Relaxed structures: Hf2Zr2MoC5

One point defect at a time was put into Hf2Zr2MoC5: C vacancy (site 1 of 5); Hf-on-Zr antisite (site 1 of 2); Hf vacancy (site 1 of 2). The perfect cell has 30 atoms. Its lattice was held, and the atoms relaxed.

A neutral C vacancy (site 1 of 5) in Hf2Zr2MoC5 (R3m), 30-atom cell, relaxed in r2SCAN:
29
Lattice="4.8858 -2.8208 0 -4.8858 -2.8208 0 0 1.8806 -13.2865" pbc="T T T"
C -1.629 -0.954 -13.281
C -4.874 -0.934 -13.28
C 1.617 -0.934 -13.28
Zr 1.558 -2.862 -11.963
Zr -1.629 -2.742 -11.966
Zr 0.07 -0.041 -11.963
C -3.257 -1.881 -10.54
C 0 -1.881 -10.54
Hf 0.075 -3.718 -9.138
Hf -1.629 -1.029 -9.146
Hf 1.554 -0.897 -9.138
C -1.629 -2.828 -7.895
C 1.639 -2.817 -7.896
C -0.01 0.004 -7.896
Mo 3.257 -1.898 -6.715
Mo -3.252 -1.872 -6.625
Mo -0.005 -1.872 -6.625
C 0.01 -3.755 -5.469
C -1.629 -0.949 -5.458
C 1.619 -0.934 -5.469
Zr -1.629 -2.823 -4.07
Zr 1.634 -2.819 -4.068
Zr -0.006 0.002 -4.068
C -3.258 -1.881 -2.701
C 0.001 -1.881 -2.701
C 3.257 -1.879 -2.708
Hf 0.002 -3.76 -1.377
Hf 1.627 -0.939 -1.377
Hf -1.629 -0.942 -1.338

A neutral C vacancy (site 1 of 5) in Hf2Zr2MoC5 (R3m), 30-atom cell, relaxed in PBEsol:
29
Lattice="4.8476 -2.7988 0 -4.8476 -2.7988 0 0 1.8659 -13.1937" pbc="T T T"
C -4.835 -0.926 -13.186
C -1.616 -0.948 -13.187
C 1.603 -0.926 -13.186
Zr 1.551 -2.836 -11.877
Zr -1.616 -2.725 -11.878
Zr 0.065 -0.038 -11.877
C -3.232 -1.866 -10.469
C 0 -1.866 -10.469
Hf 0.066 -3.694 -9.079
Hf -1.616 -1.011 -9.083
Hf 1.55 -0.895 -9.079
C -1.616 -2.802 -7.829
C 1.619 -2.797 -7.832
C -0.003 0.001 -7.832
Mo 3.232 -1.879 -6.659
Mo -3.233 -1.857 -6.586
Mo 0.002 -1.857 -6.586
C 0.005 -3.729 -5.432
C -1.616 -0.936 -5.425
C 1.611 -0.931 -5.432
Zr -1.616 -2.8 -4.044
Zr 1.62 -2.798 -4.04
Zr -0.004 0.001 -4.04
C -3.233 -1.866 -2.685
C 0.001 -1.866 -2.685
C 3.232 -1.865 -2.692
Hf 0.001 -3.731 -1.366
Hf 1.615 -0.932 -1.366
Hf -1.616 -0.935 -1.33

A neutral Hf-on-Zr antisite (site 1 of 2) in Hf2Zr2MoC5 (R3m), 30-atom cell, relaxed in r2SCAN (doubtful: the cells may differ in a second way, such as a distortion that only some of them made, so their differences needn't come from the stated change):
30
Lattice="4.8858 -2.8208 0 -4.8858 -2.8208 0 0 1.8806 -13.2865" pbc="T T T"
Zr -1.627 -2.822 -11.925
Zr 1.627 -2.822 -11.925
Zr 0 0.002 -11.93
C -3.257 -1.88 -10.538
C 0 -1.88 -10.539
C 3.257 -1.88 -10.538
Hf 0 -3.756 -9.204
Hf -1.632 -0.942 -9.206
Hf 1.632 -0.942 -9.206
C 0 0 -7.903
C -1.628 -2.82 -7.847
C 1.628 -2.82 -7.847
Mo 0 -1.768 -6.651
Mo -3.353 -1.937 -6.65
Mo 3.353 -1.937 -6.65
C 0 -3.799 -5.437
C -1.596 -0.921 -5.437
C 1.596 -0.921 -5.437
Zr -1.628 -2.821 -4.101
Zr 1.628 -2.821 -4.101
Hf 0 -0.001 -4.015
C -3.267 -1.886 -2.713
C 0 -1.87 -2.714
C 3.267 -1.886 -2.713
Hf 0 -3.757 -1.359
Hf -1.632 -0.942 -1.359
Hf 1.632 -0.942 -1.359
C -1.628 -2.82 -0.026
C 1.628 -2.82 -0.026
C 0 -0.001 -0.016

A neutral Hf-on-Zr antisite (site 1 of 2) in Hf2Zr2MoC5 (R3m), 30-atom cell, relaxed in PBEsol (doubtful: the cells may differ in a second way, such as a distortion that only some of them made, so their differences needn't come from the stated change):
30
Lattice="4.8476 -2.7988 0 -4.8476 -2.7988 0 0 1.8659 -13.1937" pbc="T T T"
Zr -1.614 -2.799 -11.842
Zr 1.614 -2.799 -11.842
Zr 0 0.002 -11.847
C -3.231 -1.866 -10.464
C 0 -1.865 -10.464
C 3.231 -1.866 -10.464
Hf 0 -3.73 -9.138
Hf -1.617 -0.933 -9.141
Hf 1.617 -0.933 -9.141
C -1.616 -2.798 -7.783
C 1.616 -2.798 -7.783
C 0 0 -7.832
Mo -3.294 -1.905 -6.601
Mo 3.294 -1.905 -6.601
Mo 0 -1.788 -6.602
C 0 -3.754 -5.409
C -1.597 -0.922 -5.408
C 1.597 -0.922 -5.408
Zr -1.616 -2.799 -4.065
Zr 1.616 -2.799 -4.065
Hf 0 0 -4.011
C -3.24 -1.871 -2.696
C 0 -1.856 -2.697
C 3.24 -1.871 -2.696
Hf 0 -3.729 -1.352
Hf -1.618 -0.934 -1.351
Hf 1.618 -0.934 -1.351
C -1.615 -2.798 -0.022
C 1.615 -2.798 -0.022
C 0 -0.001 -0.016

A neutral Hf vacancy (site 1 of 2) in Hf2Zr2MoC5 (R3m), 30-atom cell, relaxed in r2SCAN (doubtful: the cells may differ in a second way, such as a distortion that only some of them made, so their differences needn't come from the stated change):
29
Lattice="4.8858 -2.8208 0 -4.8858 -2.8208 0 0 1.8806 -13.2865" pbc="T T T"
C 1.629 -1.058 -13.253
C -0.104 -3.692 -13.246
C -1.525 -0.871 -13.246
Zr -1.649 -2.804 -11.966
Zr 1.629 -2.842 -11.975
Zr 0.021 0.017 -11.966
C -3.257 -1.881 -10.566
C 0 -1.879 -10.522
C 3.258 -1.879 -10.522
Hf 0.003 -3.743 -9.216
Hf 1.629 -0.979 -9.228
Hf -1.631 -0.922 -9.216
C -1.636 -2.819 -7.883
C 1.629 -2.836 -7.883
C 0.007 0.002 -7.883
Mo -3.257 -2.074 -6.673
Mo -0.16 -1.766 -6.634
Mo 3.417 -1.766 -6.634
C -0.026 -3.776 -5.467
C -1.602 -0.955 -5.467
C 1.629 -0.926 -5.438
Zr 1.629 -2.812 -4.087
Zr -1.666 -2.855 -3.95
Zr 0.037 -0.034 -3.95
C -0.1 -1.939 -2.767
C 3.357 -1.939 -2.767
C -3.257 -1.766 -2.768
Hf 0.006 -3.751 -1.347
Hf -1.635 -0.93 -1.347

A neutral Hf vacancy (site 1 of 2) in Hf2Zr2MoC5 (R3m), 30-atom cell, relaxed in PBEsol:
29
Lattice="4.8476 -2.7988 0 -4.8476 -2.7988 0 0 1.8659 -13.1937" pbc="T T T"
C -0.092 -3.679 -13.16
C 1.616 -1.039 -13.16
C -1.524 -0.881 -13.16
Zr -1.634 -2.788 -11.886
Zr 1.616 -2.821 -11.886
Zr 0.019 0.011 -11.886
C -3.232 -1.866 -10.487
C -0.001 -1.866 -10.448
C 3.232 -1.866 -10.448
Hf -0.012 -3.725 -9.153
Hf -1.604 -0.926 -9.153
Hf 1.616 -0.947 -9.156
C -1.622 -2.798 -7.812
C 1.616 -2.801 -7.81
C 0.006 0 -7.812
Mo -3.232 -1.861 -6.61
Mo -0.007 -1.864 -6.59
Mo 3.239 -1.864 -6.59
C -0.003 -3.731 -5.42
C -1.613 -0.933 -5.42
C 1.616 -0.934 -5.395
Zr -1.641 -2.812 -3.997
Zr 1.616 -2.772 -3.999
Zr 0.025 -0.014 -3.997
C -0.086 -1.916 -2.737
C 3.317 -1.916 -2.737
C -3.232 -1.768 -2.738
Hf -0.001 -3.732 -1.349
Hf -1.615 -0.933 -1.349
